Crystal record: Rh2Au2CSe (P4mm)

The starting structure is that of RhNiP (P4/nmm), with Ni replaced by Au and P replaced by equal parts of C and Se in one ordered arrangement.

How was it computed?
We optimised the atoms and lattice with plane-wave rev-vdW-DF2 in VASP, keeping the symmetry.

Computing times, on virtual CPUs of a shared server
Method | k-points | One run
rev-vdW-DF2 (VASP) | 11×11×5 | not given
SCAN (GPAW) | 11×11×5 | 4.4 min on 4 CPUs
One run is the wall time to compute the 6-atom cell from scratch, at fixed geometry with those k-points, plus any analysis of its bands, orbitals and charges, which differs between methods.

A machine-learned potential finds that this structure, once disturbed, distorts and gains at least 433 meV per atom. The density of states is a broadened average over interpolated bands, and can be 20% or more from the value at the Fermi level itself. The orbitals' densities at the program's own Fermi level add up to more than the rev-vdW-DF2 density of states. Two such values in three are over 10% too low, and some by half. The formation energy's elemental references include diamond-cubic C.

Where are the atoms?
{"space_group": "P4mm (No. 99)", "abc_angstrom": [3.646, 3.646, 7.471], "angles": [90, 90, 90], "sites": [["C", "1b", 0.5, 0.5, 0.3173], ["Se", "1a", 0, 0, 0.6742], ["Rh", "1a", 0, 0, 0.3579], ["Rh", "1b", 0.5, 0.5, 0.5573], ["Au", "2c", 0, 0.5, 0.0466]]}

What is known of its stability?
In rev-vdW-DF2 it is unstable against its elements.

What does the calculation predict?
Property | rev-vdW-DF2
Formation energy (eV/atom) | 0.660
Volume per atom (Å³) | 16.56
Density of states at E_F (states/eV per atom) | 0.38

It has no band gap in rev-vdW-DF2.